Relaxed structures: Ir7Ni

In Ir7Ni, every Ir atom was replaced by Zn or Ru. Each began in the structure of Ir7Ni, and the atoms and the lattice relaxed within its symmetry.

Ir7Ni (Fm-3m), spin-polarized, relaxed in SCAN+rVV10 (VASP):
{"group": "Fm-3m", "cell": {"a": 7.517}, "sites": [["Ir", "4b", 0, 0, 0.5], ["Ir", "24d", 0, 0.25, 0.25], ["Ni", "4a", 0, 0, 0]]}

Ir7Ni (Fm-3m), spin-polarized, relaxed in LDA (SIESTA):
{"group": "Fm-3m", "cell": {"a": 7.561}, "sites": [["Ir", "4b", 0, 0, 0.5], ["Ir", "24d", 0, 0.25, 0.25], ["Ni", "4a", 0, 0, 0]]}

Zn7Ni (Fm-3m), relaxed in SCAN+rVV10 (VASP):
{"group": "Fm-3m", "cell": {"a": 7.428}, "sites": [["Ni", "4a", 0, 0, 0], ["Zn", "4b", 0, 0, 0.5], ["Zn", "24d", 0, 0.25, 0.25]]}

Zn7Ni (Fm-3m), relaxed in LDA (SIESTA):
{"group": "Fm-3m", "cell": {"a": 7.288}, "sites": [["Ni", "4a", 0, 0, 0], ["Zn", "4b", 0, 0, 0.5], ["Zn", "24d", 0, 0.25, 0.25]]}

Ru7Ni (Fm-3m), relaxed in PBEsol (VASP):
{"group": "Fm-3m", "cell": {"a": 7.476}, "sites": [["Ni", "4a", 0, 0, 0], ["Ru", "4b", 0, 0, 0.5], ["Ru", "24d", 0, 0.25, 0.25]]}

Ru7Ni (Fm-3m), relaxed in SCAN+rVV10 (VASP):
{"group": "Fm-3m", "cell": {"a": 7.473}, "sites": [["Ni", "4a", 0, 0, 0], ["Ru", "4b", 0, 0, 0.5], ["Ru", "24d", 0, 0.25, 0.25]]}

Ru7Ni (Fm-3m), relaxed in LDA (SIESTA):
{"group": "Fm-3m", "cell": {"a": 7.452}, "sites": [["Ni", "4a", 0, 0, 0], ["Ru", "4b", 0, 0, 0.5], ["Ru", "24d", 0, 0.25, 0.25]]}
